Relaxed structures: SnGeSiN4

Films of SnGeSiN4 with (010) faces were cut to different thicknesses. Each has the bulk's composition, and bare surfaces. Indices refer to the conventional cell of the ordered crystal (P21/m). The in-plane lattice was held at the bulk's, and all atoms relaxed.

SnGeSiN4 (P21/m), relaxed in LDA (VASP):
{"group": "P2_1/m", "cell": {"a": 8.089, "b": 3.101, "c": 8.202, "beta": 119.5}, "sites": [["Ge", "2e", 0.1849, 0.75, 0.4065], ["N", "2e", 0.0442, 0.25, 0.3364], ["N", "2e", 0.3218, 0.25, 0.0089], ["N", "2e", 0.344, 0.75, 0.3049], ["N", "2e", 0.3451, 0.75, 0.6589], ["Si", "2e", 0.4118, 0.25, 0.2474], ["Sn", "2e", 0.2418, 0.75, 0.8372]]}

The (010) surface of SnGeSiN4 (P21/m), 4.7 Å film, relaxed in LDA (VASP):
21
Lattice="8.2023 -0.0002 0 -3.9825 7.0404 0 0 0 16.1012" pbc="T T F"
N 0.18 4.556 6.16
N 2.649 0.55 6.411
N 6.856 2.1 6.375
N 3.306 4.649 6.542
Sn -1.596 5.661 6.454
Si 0.01 2.921 6.7
Ge 1.755 5.362 6.682
Ge 2.537 1.397 8.051
Sn 5.87 1.532 8.051
N 4.05 2.445 8.051
N 1.066 2.634 8.051
Si 4.038 4.194 8.051
N -2.482 4.724 8.051
N 1.32 6.54 8.051
Si 0.01 2.921 9.401
Ge 1.755 5.362 9.419
N 3.306 4.649 9.559
Sn -1.596 5.661 9.647
N 2.649 0.55 9.69
N 6.856 2.1 9.726
N 0.18 4.556 9.942

The (010) surface of SnGeSiN4 (P21/m), 6.2 Å film, relaxed in LDA (VASP):
28
Lattice="8.2023 -0.0002 0 -3.9825 7.0404 0 0 0 17.6518" pbc="T T F"
N 0.235 4.593 6.22
N 6.846 2.371 6.286
N 2.861 0.382 6.423
Sn -1.581 5.532 6.547
N 3.161 4.541 6.594
Si 0.079 2.977 6.771
Ge 1.725 5.439 6.814
Sn 5.86 1.623 7.831
Ge 2.572 1.335 7.92
Si 3.965 4.174 8.031
N 1.033 2.401 8.057
N 4.034 2.442 8.147
N -2.631 4.815 8.097
N 1.584 6.671 8.108
N 2.636 0.369 9.543
N 0.185 4.598 9.504
N 6.851 2.225 9.555
Si 0.255 2.866 9.621
N 3.187 4.639 9.595
Ge 1.648 5.705 9.732
Sn -1.64 5.417 9.821
Ge 2.495 1.602 10.838
Si 4.141 4.064 10.881
Sn 5.8 1.508 11.105
N 1.059 2.499 11.058
N 1.359 6.658 11.228
N 3.985 2.448 11.432
N -2.626 4.67 11.365

The (010) surface of SnGeSiN4 (P21/m), 7.8 Å film, relaxed in LDA (VASP):
35
Lattice="8.2023 -0.0002 0 -3.9825 7.0404 0 0 0 19.2024" pbc="T T F"
N 0.207 4.593 6.216
N 6.914 2.27 6.293
Sn -1.652 5.514 6.403
N 2.83 0.36 6.481
N 3.142 4.609 6.614
Si 0.098 2.972 6.775
Ge 1.685 5.479 6.777
Sn 5.882 1.683 7.889
Ge 2.573 1.325 7.998
Si 3.933 4.164 8.05
N -2.607 4.685 7.989
N 4.021 2.437 8.058
N 1.083 2.466 8.081
N 1.47 6.716 8.077
N 2.442 0.405 9.601
N 6.923 2.116 9.601
Si 0.273 2.846 9.601
N 0.195 4.585 9.601
N 3.246 4.709 9.601
Sn -1.657 5.439 9.601
Ge 1.678 5.706 9.601
N 4.021 2.437 11.144
N 1.083 2.466 11.122
N 1.47 6.716 11.126
Ge 2.573 1.325 11.204
Si 3.933 4.164 11.153
N -2.607 4.685 11.213
Sn 5.882 1.683 11.314
Si 0.098 2.972 12.427
Ge 1.685 5.479 12.425
N 3.142 4.609 12.588
N 2.83 0.36 12.721
Sn -1.652 5.514 12.799
N 6.914 2.27 12.909
N 0.207 4.593 12.986
